Relaxed structures: ZrSeS2

In a sheet of ZrSeS2, one Zr atom in 8 (next to 4 S and 4 Se) was replaced by V, Hf or Ta. All runs used one cell of 32 atoms, in which the atoms and the in-plane lattice relaxed.

A sheet of ZrSeS2, relaxed in r2SCAN (VASP):
32
Lattice="7.3883 5.2986 0 -7.3883 5.2986 0 0 0 19.2008" pbc="T T F"
Se -3.694 2.99 6.488
Se 0 2.99 6.488
Se 3.694 2.99 6.488
Se 0 8.289 6.488
S 0 0.794 6.8
S -3.694 6.092 6.8
S 0 6.092 6.8
S 3.694 6.092 6.8
Zr -1.847 1.927 8.241
Zr 1.847 1.927 8.241
Zr -1.847 7.226 8.241
Zr 1.847 7.226 8.241
S -5.541 4.58 9.221
S -1.847 4.58 9.221
S 1.847 4.58 9.221
S 5.541 4.58 9.221
Se 0 1.943 10.218
Se -3.694 7.242 10.218
Se 0 7.242 10.218
Se 3.694 7.242 10.218
Zr -3.694 4.589 11.113
Zr 0 4.589 11.113
Zr 3.694 4.589 11.113
Zr 0 9.888 11.113
S -1.847 3.559 12.67
S 1.847 3.559 12.67
S -5.541 5.62 12.671
S -1.847 5.62 12.671
S 1.847 5.62 12.671
S 5.541 5.62 12.671
S -1.847 8.858 12.67
S 1.847 8.858 12.67

A sheet of ZrSeS2, relaxed in PBEsol (VASP):
32
Lattice="7.294 5.181 0 -7.294 5.181 0 0 0 19.2008" pbc="T T F"
Se -3.647 2.945 6.49
Se 0 2.945 6.49
Se 3.647 2.945 6.49
Se 0 8.126 6.49
S 0 0.728 6.842
S -3.647 5.909 6.842
S 0 5.909 6.842
S 3.647 5.909 6.842
Zr -1.824 1.888 8.242
Zr 1.824 1.888 8.242
Zr -1.824 7.069 8.242
Zr 1.824 7.069 8.242
S -5.471 4.483 9.215
S -1.824 4.483 9.215
S 1.824 4.483 9.215
S 5.471 4.483 9.215
Se 0 1.905 10.22
Se -3.647 7.086 10.22
Se 0 7.086 10.22
Se 3.647 7.086 10.22
Zr -3.647 4.494 11.112
Zr 0 4.494 11.112
Zr 3.647 4.494 11.112
Zr 0 9.675 11.112
S -1.824 3.454 12.647
S 1.824 3.454 12.647
S -1.824 8.635 12.647
S 1.824 8.635 12.647
S -5.471 5.529 12.654
S -1.824 5.529 12.654
S 1.824 5.529 12.654
S 5.471 5.529 12.654

V substituting for Zr (next to 4 S and 4 Se) in a sheet of ZrSeS2, 1 in 8, spin-polarized, relaxed in r2SCAN (VASP):
32
Lattice="7.3214 5.2707 0 -7.3214 5.2707 0 0 0 19.2008" pbc="T T F"
Se -3.621 2.996 6.467
Se -0.039 8.266 6.467
Se 0.129 2.956 6.575
Se 3.532 2.956 6.575
S -0.057 6.067 6.748
S 3.718 6.067 6.748
S 0.164 0.805 6.899
S -3.824 6.075 6.899
Zr 1.83 7.177 8.181
Zr -1.782 1.914 8.25
V 1.83 1.92 8.306
Zr -1.879 7.184 8.25
S 1.83 4.506 9.191
S -5.491 4.598 9.208
S -1.829 4.553 9.212
S 5.489 4.553 9.212
Se 0.066 1.93 10.187
Se -3.726 7.201 10.187
Se 0.016 7.203 10.182
Se 3.645 7.203 10.182
Zr -3.666 4.568 11.107
Zr 0.009 4.559 11.101
Zr 3.652 4.559 11.101
Zr 0.005 9.839 11.107
S -1.826 3.533 12.662
S 1.83 3.545 12.683
S -5.491 5.584 12.687
S -1.828 5.596 12.663
S 1.83 5.607 12.664
S 5.489 5.596 12.663
S -1.835 8.803 12.662
S 1.83 8.793 12.669

V substituting for Zr (next to 4 S and 4 Se) in a sheet of ZrSeS2, 1 in 8, spin-polarized, relaxed in PBEsol (VASP):
32
Lattice="7.2108 5.1473 0 -7.2108 5.1473 0 0 0 19.2008" pbc="T T F"
Se -3.566 2.956 6.471
Se -0.039 8.103 6.471
Se 0.142 2.907 6.576
Se 3.463 2.907 6.576
S -0.068 5.881 6.777
S 3.673 5.881 6.777
S 0.18 0.738 6.943
S -3.785 5.886 6.943
Zr -1.744 1.875 8.248
Zr -1.862 7.022 8.248
Zr 1.803 7.009 8.173
V 1.803 1.877 8.311
S 1.803 4.387 9.179
S -5.408 4.509 9.201
S -1.801 4.451 9.207
S 5.406 4.451 9.207
Se 0.079 1.888 10.189
Se -3.684 7.035 10.189
Se 0.018 7.04 10.178
Se 3.588 7.04 10.178
Zr -3.61 4.462 11.111
Zr 0.01 4.462 11.1
Zr 3.595 4.462 11.1
Zr 0.005 9.609 11.111
S -1.793 3.42 12.643
S -1.813 8.567 12.643
S 1.803 3.438 12.661
S -5.408 5.484 12.673
S -1.801 5.497 12.65
S 1.803 5.516 12.652
S 5.407 5.497 12.65
S 1.803 8.553 12.655

Hf substituting for Zr (next to 4 S and 4 Se) in a sheet of ZrSeS2, 1 in 8, relaxed in r2SCAN (VASP):
32
Lattice="7.3778 5.2924 0 -7.3778 5.2924 0 0 0 19.2008" pbc="T T F"
Se -3.683 2.991 6.484
Se 0.024 2.99 6.508
Se 3.665 2.99 6.508
Se -0.006 8.283 6.484
S 0.035 0.79 6.823
S -3.724 6.082 6.823
S -0.007 6.085 6.792
S 3.696 6.085 6.792
Zr -1.838 1.923 8.238
Zr -1.851 7.215 8.238
Zr 1.844 7.216 8.231
Hf 1.844 1.925 8.258
S -5.533 4.586 9.219
S -1.844 4.574 9.219
S 1.844 4.561 9.214
S 5.533 4.574 9.219
Se 0.012 1.941 10.212
Se -3.701 7.233 10.212
Se 0.001 7.233 10.211
Se 3.688 7.233 10.211
Zr -3.689 4.584 11.112
Zr 0.001 4.584 11.11
Zr 3.688 4.584 11.11
Zr 0 9.876 11.112
S -1.843 3.554 12.668
S 1.844 3.557 12.672
S -5.533 5.612 12.674
S -1.844 5.615 12.669
S 1.844 5.618 12.667
S 5.533 5.615 12.669
S -1.846 8.846 12.668
S 1.844 8.844 12.669

Hf substituting for Zr (next to 4 S and 4 Se) in a sheet of ZrSeS2, 1 in 8, relaxed in PBEsol (VASP):
32
Lattice="7.2858 5.1754 0 -7.2858 5.1754 0 0 0 19.2008" pbc="T T F"
Se -3.638 2.947 6.487
Se 0.02 2.946 6.506
Se 3.623 2.946 6.506
Se -0.005 8.122 6.487
S -0.005 5.903 6.835
S 3.648 5.903 6.835
S 0.029 0.726 6.859
S -3.671 5.901 6.859
Zr -1.817 1.885 8.238
Zr -1.826 7.06 8.238
Zr 1.821 7.06 8.234
Hf 1.821 1.886 8.256
S -5.464 4.489 9.214
S -1.821 4.477 9.214
S 1.821 4.466 9.209
S 5.464 4.477 9.214
Se 0.01 1.902 10.215
Se -3.653 7.078 10.215
Se 0 7.078 10.214
Se 3.642 7.078 10.214
Zr -3.643 4.488 11.112
Zr 0.001 4.488 11.11
Zr 3.642 4.488 11.11
Zr 0 9.663 11.112
S -1.82 3.448 12.646
S 1.821 3.451 12.648
S -1.823 8.624 12.646
S 1.821 8.622 12.647
S -5.464 5.521 12.656
S -1.821 5.523 12.652
S 1.821 5.526 12.651
S 5.464 5.523 12.652

Ta substituting for Zr (next to 4 S and 4 Se) in a sheet of ZrSeS2, 1 in 8, relaxed in r2SCAN (VASP):
32
Lattice="7.3278 5.2151 0 -7.3278 5.2151 0 0 0 19.2008" pbc="T T F"
Se -3.644 3.081 6.535
Se -0.019 8.296 6.535
Se 0.085 3.078 6.63
Se 3.579 3.078 6.63
S -0.028 5.948 6.721
S 3.692 5.948 6.721
S 0.105 0.738 6.827
S -3.769 5.953 6.827
Zr 1.832 7.087 8.131
Zr -1.828 1.877 8.19
Ta 1.832 1.878 8.233
Zr -1.836 7.092 8.19
S 1.832 4.432 9.207
S -1.833 4.495 9.229
S 5.497 4.495 9.229
S -5.496 4.558 9.214
Se 0.051 1.896 10.178
Se -3.715 7.111 10.178
Se 0.015 7.112 10.17
Se 3.649 7.112 10.17
Zr -3.665 4.501 11.12
Zr 0.001 4.505 11.117
Zr 3.663 4.505 11.117
Zr 0.001 9.716 11.12
S -1.828 3.473 12.682
S 1.832 3.479 12.696
S -5.496 5.528 12.701
S -1.833 5.535 12.682
S 1.832 5.54 12.672
S 5.497 5.535 12.682
S -1.836 8.688 12.682
S 1.832 8.682 12.676

Ta substituting for Zr (next to 4 S and 4 Se) in a sheet of ZrSeS2, 1 in 8, relaxed in PBEsol (VASP):
32
Lattice="7.2324 5.1048 0 -7.2324 5.1048 0 0 0 19.2008" pbc="T T F"
Se -3.604 3.06 6.552
Se 0.078 3.057 6.633
Se 3.538 3.057 6.633
Se -0.012 8.165 6.552
S 0.093 0.677 6.849
S -3.709 5.782 6.849
S -0.025 5.776 6.76
S 3.641 5.776 6.76
Zr 1.808 6.937 8.142
Zr -1.801 1.839 8.189
Ta 1.808 1.837 8.227
Zr -1.815 6.944 8.189
S 1.808 4.341 9.201
S -1.809 4.4 9.221
S 5.426 4.4 9.221
S -5.424 4.456 9.209
Se 0.05 1.856 10.177
Se -3.666 6.961 10.177
Se 0.012 6.963 10.173
Se 3.605 6.963 10.173
Zr -3.616 4.406 11.122
Zr 0.001 4.411 11.117
Zr 3.615 4.411 11.117
Zr 0 9.511 11.122
S -1.804 3.37 12.663
S 1.808 3.376 12.675
S -5.424 5.442 12.681
S -1.807 5.448 12.664
S 5.424 5.448 12.664
S 1.808 5.452 12.654
S -1.812 8.475 12.663
S 1.808 8.471 12.659
